Crystal record: KYPt2Sb2 (Pmm2)

The starting structure is that of SrPtSb (P-6m2), with Sr replaced by equal parts of K and Y in one ordered arrangement.

How was it computed?
We optimised the atoms and lattice with plane-wave PBE in VASP, keeping the symmetry. For comparison we relaxed it with the machine-learned potential PET-MAD-S 1.6.

Computing times, on virtual CPUs of a shared server
Method | k-points | One run
PBE (VASP) | 8×10×5 | 3.4 min on 1 CPU
r2SCAN (VASP) | 8×10×5 | 4.9 min on 2 CPUs
PET-MAD-S 1.6 | n/a | under 1 s on 1 CPU
One run is the wall time to compute the 6-atom cell from scratch, at fixed geometry with those k-points, plus any analysis of its bands, orbitals and charges, which differs between methods.

A machine-learned potential finds that this structure, once disturbed, distorts and gains at least 29 meV per atom. The density of states is a broadened average over interpolated bands, and can be 20% or more from the value at the Fermi level itself.

Where are the atoms?
Orthorhombic, Pmm2 (No. 25), with a = 3.778 Å, b = 4.742 Å, c = 8.187 Å
K 1b (0, 1/2, 0.503)
Y 1a (0, 0, 0.005)
Sb 1c (1/2, 0, 0.679), 1d (1/2, 1/2, 0.166)
Pt 1d (1/2, 1/2, 0.850), 1c (1/2, 0, 0.296)

What does the calculation predict?
Property | Method and value
Formation energy (eV/atom) | PBE gives −0.662, PET-MAD-S 1.6 gives −0.789
Volume per atom (Å³) | PBE gives 24.44, PET-MAD-S 1.6 gives 24.13
Density of states at E_F (states/eV per atom) | PBE gives 0.34

It has no band gap in PBE, and the states at the Fermi level are mainly Pt d and Sb p.

What is known of its stability?
At 0 K, PET-MAD-S 1.6 finds almost no stiffness against one strain.